Relaxed structures: CrIr3

Films of CrIr3 with (311) faces were cut to different thicknesses. Each has the bulk's composition, and bare surfaces. The in-plane lattice was held at the bulk's, and all atoms relaxed.

The (311) surface of CrIr3 (Pm-3m), 3.4 Å film, spin-polarized, relaxed in r2SCAN (doubtful):
12
Lattice="5.3826 0 0 -2.6913 8.926 0 0 0 15.2776" pbc="T T F"
Cr 0 6.564 6.52
Ir 2.691 6.657 6.543
Ir 1.302 2.088 6.689
Ir 4.081 2.088 6.689
Ir 0 4.057 7.639
Cr 2.691 4.057 7.639
Ir -1.346 8.52 7.639
Ir 1.346 8.52 7.639
Ir -1.302 6.026 8.589
Ir 1.302 6.026 8.589
Ir 2.691 1.457 8.735
Cr 0 1.55 8.758

The (311) surface of CrIr3 (Pm-3m), 3.4 Å film, spin-polarized, relaxed in PBEsol:
12
Lattice="5.3416 0 0 -2.6708 8.858 0 0 0 15.2776" pbc="T T F"
Ir 1.298 2.082 6.631
Ir 4.043 2.082 6.631
Cr 0 6.518 6.649
Ir 2.671 6.493 6.592
Ir 0 4.026 7.639
Cr 2.671 4.026 7.639
Ir -1.335 8.455 7.639
Ir 1.335 8.455 7.639
Cr 0 1.535 8.629
Ir -1.298 5.97 8.646
Ir 1.298 5.97 8.646
Ir 2.671 1.56 8.685

The (311) surface of CrIr3 (Pm-3m), 4.6 Å film, spin-polarized, relaxed in r2SCAN (doubtful):
16
Lattice="5.3826 0 0 -2.6913 8.926 0 0 0 16.4165" pbc="T T F"
Ir 1.343 2.254 6.474
Ir 4.04 2.254 6.474
Cr 0 6.501 7
Ir 2.691 6.597 7.138
Ir -1.316 8.754 7.19
Ir 1.316 8.754 7.19
Cr 2.691 4.117 7.518
Ir 0 3.99 7.744
Ir 2.691 1.69 8.672
Cr 0 1.563 8.898
Ir -1.316 5.852 9.226
Ir 1.316 5.852 9.226
Ir 2.691 8.009 9.278
Cr 0 8.105 9.416
Ir 1.349 3.426 9.942
Ir 4.034 3.426 9.942

The (311) surface of CrIr3 (Pm-3m), 4.6 Å film, spin-polarized, relaxed in PBEsol:
16
Lattice="5.3416 0 0 -2.6708 8.858 0 0 0 16.4165" pbc="T T F"
Ir 1.302 2.039 6.734
Ir 4.039 2.039 6.734
Ir 2.671 6.126 6.849
Cr 0 6.436 6.847
Ir -1.304 8.393 7.382
Ir 1.304 8.393 7.382
Cr 2.671 3.894 7.53
Ir 0 4.14 7.561
Ir 2.671 1.497 8.856
Cr 0 1.743 8.887
Ir -1.304 6.102 9.035
Ir 1.304 6.102 9.035
Cr 0 8.059 9.57
Ir 2.671 8.369 9.567
Ir 1.368 3.598 9.683
Ir 3.973 3.598 9.683

The (311) surface of CrIr3 (Pm-3m), 5.7 Å film, spin-polarized, relaxed in r2SCAN:
20
Lattice="5.3826 0 0 -2.6913 8.926 0 0 0 17.5553" pbc="T T F"
Ir 1.347 2.067 6.622
Ir 4.036 2.067 6.622
Cr 0 6.492 6.595
Ir 2.691 6.547 6.611
Ir 0 4.029 7.598
Ir -1.331 8.537 7.584
Ir 1.331 8.537 7.584
Cr 2.691 4.064 7.661
Cr 0 1.623 8.778
Ir 2.691 1.623 8.778
Ir -1.346 6.086 8.778
Ir 1.346 6.086 8.778
Cr 0 8.108 9.895
Ir 1.36 3.635 9.971
Ir 4.022 3.635 9.971
Ir 2.691 8.142 9.958
Ir 1.347 1.179 10.933
Ir 4.036 1.179 10.933
Ir 0 5.625 10.944
Cr 2.691 5.68 10.96

The (311) surface of CrIr3 (Pm-3m), 5.7 Å film, spin-polarized, relaxed in PBEsol:
20
Lattice="5.3416 0 0 -2.6708 8.858 0 0 0 17.5553" pbc="T T F"
Ir 1.333 2.082 6.65
Ir 4.008 2.082 6.65
Ir 2.671 6.428 6.615
Cr 0 6.486 6.655
Ir 0 4.053 7.555
Ir -1.33 8.459 7.625
Ir 1.33 8.459 7.625
Cr 2.671 4.008 7.721
Cr 0 1.611 8.778
Ir 2.671 1.611 8.778
Ir -1.335 6.04 8.778
Ir 1.335 6.04 8.778
Cr 0 8.071 9.834
Ir 1.341 3.62 9.931
Ir 4.001 3.62 9.931
Ir 2.671 8.026 10
Ir 1.333 1.139 10.906
Ir 4.008 1.139 10.906
Cr 2.671 5.593 10.9
Ir 0 5.651 10.941

The (311) surface of CrIr3 (Pm-3m), 6.8 Å film, spin-polarized, relaxed in r2SCAN:
24
Lattice="5.3826 0 0 -2.6913 8.926 0 0 0 18.6941" pbc="T T F"
Ir 1.352 2.072 6.641
Ir 4.03 2.072 6.641
Cr 0 6.504 6.603
Ir 2.691 6.54 6.595
Ir 0 4.008 7.617
Cr 2.691 4.066 7.612
Ir -1.339 8.527 7.612
Ir 1.339 8.527 7.612
Cr 0 1.605 8.835
Ir 2.691 1.587 8.798
Ir -1.347 6.057 8.769
Ir 1.347 6.057 8.769
Ir 1.347 3.68 9.925
Ir 4.035 3.68 9.925
Cr 0 8.133 9.859
Ir 2.691 8.151 9.896
Ir 1.339 1.21 11.082
Ir 4.043 1.21 11.082
Ir 0 5.729 11.077
Cr 2.691 5.672 11.082
Cr 0 3.233 12.091
Ir 2.691 3.197 12.1
Ir -1.352 7.666 12.053
Ir 1.352 7.666 12.053

The (311) surface of CrIr3 (Pm-3m), 6.8 Å film, spin-polarized, relaxed in PBEsol:
24
Lattice="5.3416 0 0 -2.6708 8.858 0 0 0 18.6941" pbc="T T F"
Ir 2.671 6.393 6.642
Ir 1.343 2.091 6.68
Ir 3.999 2.091 6.68
Cr 0 6.475 6.689
Cr 2.671 4.032 7.605
Ir 0 4.054 7.586
Ir -1.322 8.445 7.626
Ir 1.322 8.445 7.626
Ir 2.671 1.539 8.813
Cr 0 1.587 8.802
Ir -1.337 6.031 8.83
Ir 1.337 6.031 8.83
Ir 1.337 3.633 9.864
Ir 4.005 3.633 9.864
Cr 0 8.077 9.892
Ir 2.671 8.124 9.881
Ir 1.322 1.218 11.068
Ir 4.019 1.218 11.068
Ir 0 5.609 11.108
Cr 2.671 5.631 11.089
Cr 0 3.189 12.005
Ir -1.343 7.572 12.014
Ir 1.343 7.572 12.014
Ir 2.671 3.27 12.052
